Relaxed structures: Ni2Ge

The amount of Cr in Ni2Ge was varied, by putting it in place of one Ge atom in cells of 36, 18 and 12 atoms. In each cell the atoms and the lattice relaxed.

Ni2Ge (P63/mmc), relaxed in vdW-DF-cx (SIESTA):
{"group": "P6_3/mmc", "cell": {"a": 4.009, "c": 5.036}, "sites": [["Ge", "2d", "1/3", "2/3", 0.75], ["Ni", "2a", 0, 0, 0], ["Ni", "2c", "1/3", "2/3", 0.25]]}

Cr substituting for Ge in Ni2Ge (P63/mmc), 8.33% Cr, spin-polarized, relaxed in r2SCAN (our DFT code):
{"group": "P-62m", "cell": {"a": 6.909, "c": 10.04}, "sites": [["Cr", "1a", 0, 0, 0], ["Ge", "1b", 0, 0, 0.5], ["Ge", "2c", "1/3", "2/3", 0], ["Ge", "2d", "1/3", "2/3", 0.5], ["Ge", "6i", 0, 0.6695, 0.2451], ["Ni", "2e", 0, 0, 0.2591], ["Ni", "3f", 0, 0.6583, 0], ["Ni", "3g", 0, 0.6673, 0.5], ["Ni", "4h", "1/3", "2/3", 0.2511], ["Ni", "6i", 0, 0.3311, 0.1253], ["Ni", "6i", 0, 0.3359, 0.3752]]}

Cr substituting for Ge in Ni2Ge (P63/mmc), 8.33% Cr, spin-polarized, relaxed in PBEsol (our DFT code):
{"group": "P-62m", "cell": {"a": 6.889, "c": 9.989}, "sites": [["Cr", "1a", 0, 0, 0], ["Ge", "1b", 0, 0, 0.5], ["Ge", "2c", "1/3", "2/3", 0], ["Ge", "2d", "1/3", "2/3", 0.5], ["Ge", "6i", 0, 0.6686, 0.2466], ["Ni", "2e", 0, 0, 0.2563], ["Ni", "3f", 0, 0.6609, 0], ["Ni", "3g", 0, 0.6673, 0.5], ["Ni", "4h", "1/3", "2/3", 0.2495], ["Ni", "6i", 0, 0.3274, 0.1239], ["Ni", "6i", 0, 0.3357, 0.3747]]}

Cr substituting for Ge in Ni2Ge (P63/mmc), 8.33% Cr, spin-polarized, relaxed in HSEsol (our DFT code) (doubtful):
{"group": "P-62m", "cell": {"a": 6.831, "c": 9.952}, "sites": [["Cr", "1a", 0, 0, 0], ["Ge", "1b", 0, 0, 0.5], ["Ge", "2c", "1/3", "2/3", 0], ["Ge", "2d", "1/3", "2/3", 0.5], ["Ge", "6i", 0, 0.6698, 0.2448], ["Ni", "2e", 0, 0, 0.2595], ["Ni", "3f", 0, 0.6568, 0], ["Ni", "3g", 0, 0.6669, 0.5], ["Ni", "4h", "1/3", "2/3", 0.2524], ["Ni", "6i", 0, 0.3335, 0.1262], ["Ni", "6i", 0, 0.335, 0.3755]]}

Cr substituting for Ge in Ni2Ge (P63/mmc), 16.7% Cr, spin-polarized, relaxed in r2SCAN (our DFT code):
{"group": "R32", "cell": {"a": 6.926, "c": 14.987}, "sites": [["Cr", "3b", 0, 0, 0.5], ["Ge", "6c", 0, 0, 0.1642], ["Ge", "9d", 0, 0.3364, 0], ["Ni", "3a", 0, 0, 0], ["Ni", "6c", 0, 0, 0.3275], ["Ni", "9e", 0, 0.342, 0.5], ["Ni", "18f", 0.0029, 0.6725, 0.5833]]}

Cr substituting for Ge in Ni2Ge (P63/mmc), 16.7% Cr, spin-polarized, relaxed in PBEsol (our DFT code):
{"group": "R32", "cell": {"a": 6.898, "c": 14.918}, "sites": [["Cr", "3b", 0, 0, 0.5], ["Ge", "6c", 0, 0, 0.1646], ["Ge", "9d", 0, 0.3355, 0], ["Ni", "3a", 0, 0, 0], ["Ni", "6c", 0, 0, 0.3288], ["Ni", "9e", 0, 0.3392, 0.5], ["Ni", "18f", 0.002, 0.6751, 0.5828]]}

Cr substituting for Ge in Ni2Ge (P63/mmc), 16.7% Cr, spin-polarized, relaxed in HSEsol (our DFT code) (doubtful):
{"group": "R32", "cell": {"a": 6.862, "c": 14.842}, "sites": [["Cr", "3a", 0, 0, 0], ["Ge", "6c", 0, 0, 0.3364], ["Ge", "9e", 0, 0.337, 0.5], ["Ni", "3b", 0, 0, 0.5], ["Ni", "6c", 0, 0, 0.1731], ["Ni", "9d", 0, 0.3444, 0], ["Ni", "18f", 0.0009, 0.6631, 0.7504]]}

Cr substituting for Ge in Ni2Ge (P63/mmc), 16.7% Cr, spin-polarized, relaxed in HSE06 (our DFT code) (doubtful):
{"group": "R32", "cell": {"a": 7.054, "c": 14.99}, "sites": [["Cr", "3b", 0, 0, 0.5], ["Ge", "6c", 0, 0, 0.1644], ["Ge", "9d", 0, 0.3371, 0], ["Ni", "3a", 0, 0, 0], ["Ni", "6c", 0, 0, 0.3272], ["Ni", "9e", 0, 0.3479, 0.5], ["Ni", "18f", 0.0012, 0.6709, 0.5838]]}

Cr substituting for Ge in Ni2Ge (P63/mmc), 25% Cr, spin-polarized, relaxed in r2SCAN (our DFT code):
12
Lattice="3.9944 0 0 -1.9972 3.4592 0 0 0 10.0244" pbc="T T T"
Ni 0 2.306 1.155
Ge 1.997 1.153 1.386
Ni 0 0 2.502
Ni 1.997 1.153 3.759
Cr 0 2.306 3.759
Ni 0 0 5.017
Ge 1.997 1.153 6.132
Ni 0 2.306 6.364
Ni 0 0 7.527
Ni 1.997 1.153 8.771
Ge 0 2.306 8.771
Ni 0 0 10.015

Cr substituting for Ge in Ni2Ge (P63/mmc), 25% Cr, spin-polarized, relaxed in PBEsol (our DFT code):
12
Lattice="3.9773 0 0 -1.9886 3.4444 0 0 0 9.9444" pbc="T T T"
Ni 0 0 0.002
Ni 0 2.296 1.179
Ge 1.989 1.148 1.348
Ni 0 0 2.509
Ni 1.989 1.148 3.729
Cr 0 2.296 3.729
Ni 0 0 4.95
Ge 1.989 1.148 6.11
Ni 0 2.296 6.279
Ni 0 0 7.456
Ni 1.989 1.148 8.701
Ge 0 2.296 8.701

Cr substituting for Ge in Ni2Ge (P63/mmc), 25% Cr, spin-polarized, relaxed in LDA (GPAW) (doubtful):
12
Lattice="3.9347 0 0 -1.9674 3.4076 0 0 0 9.8332" pbc="T T T"
Ni 0 0 0.008
Ni 0 2.272 1.183
Ge 1.967 1.136 1.322
Ni 0 0 2.496
Ni 1.967 1.136 3.687
Cr 0 2.272 3.687
Ni 0 0 4.879
Ge 1.967 1.136 6.053
Ni 0 2.272 6.192
Ni 0 0 7.367
Ni 1.967 1.136 8.604
Ge 0 2.272 8.604

Cr substituting for Ge in Ni2Ge (P63/mmc), 25% Cr, spin-polarized, relaxed in r2SCAN+rVV10 (VASP):
12
Lattice="3.9875 0 0 -1.9938 3.4533 0 0 0 9.9985" pbc="T T T"
Ni 0 2.302 1.155
Ge 1.994 1.151 1.379
Ni 0 0 2.497
Ni 1.994 1.151 3.749
Cr 0 2.302 3.749
Ni 0 0 5.002
Ge 1.994 1.151 6.12
Ni 0 2.302 6.344
Ni 0 0 7.506
Ni 1.994 1.151 8.749
Ge 0 2.302 8.749
Ni 0 0 9.991

Cr substituting for Ge in Ni2Ge (P63/mmc), 25% Cr, spin-polarized, relaxed in HSEsol (our DFT code) (doubtful: the cells may be in different spin or electronic states, so their differences needn't come from the stated change):
12
Lattice="3.9589 0 0 -1.9794 3.4285 0 0 0 9.9383" pbc="T T T"
Ni 0 2.286 1.125
Ge 1.979 1.143 1.367
Ni 0 0 2.46
Ni 1.979 1.143 3.727
Cr 0 2.286 3.727
Ni 0 0 4.993
Ge 1.979 1.143 6.086
Ni 0 2.286 6.328
Ni 0 0 7.467
Ni 1.979 1.143 8.696
Ge 0 2.286 8.696
Ni 0 0 9.925

Cr substituting for Ge in Ni2Ge (P63/mmc), 25% Cr, spin-polarized, relaxed in HSE06 (our DFT code) (doubtful):
12
Lattice="4.0052 0 0 -2.0026 3.4686 0 0 0 10.0464" pbc="T T T"
Ni 0 2.312 1.133
Ge 2.003 1.156 1.381
Ni 0 0 2.486
Ni 2.003 1.156 3.767
Cr 0 2.312 3.767
Ni 0 0 5.048
Ge 2.003 1.156 6.153
Ni 0 2.312 6.402
Ni 0 0 7.551
Ni 2.003 1.156 8.791
Ge 0 2.312 8.791
Ni 0 0 10.03

Cr substituting for Ge in Ni2Ge (P63/mmc), 25% Cr, spin-polarized, relaxed in vdW-DF-cx (SIESTA):
12
Lattice="4.0111 0 0 -2.0055 3.4737 0 0 0 9.9881" pbc="T T T"
Ni 0 0 0.002
Ni 0 2.316 1.198
Ge 2.006 1.158 1.34
Ni 0 0 2.532
Ni 2.006 1.158 3.746
Cr 0 2.316 3.746
Ni 0 0 4.959
Ge 2.006 1.158 6.151
Ni 0 2.316 6.293
Ni 0 0 7.489
Ni 2.006 1.158 8.74
Ge 0 2.316 8.74
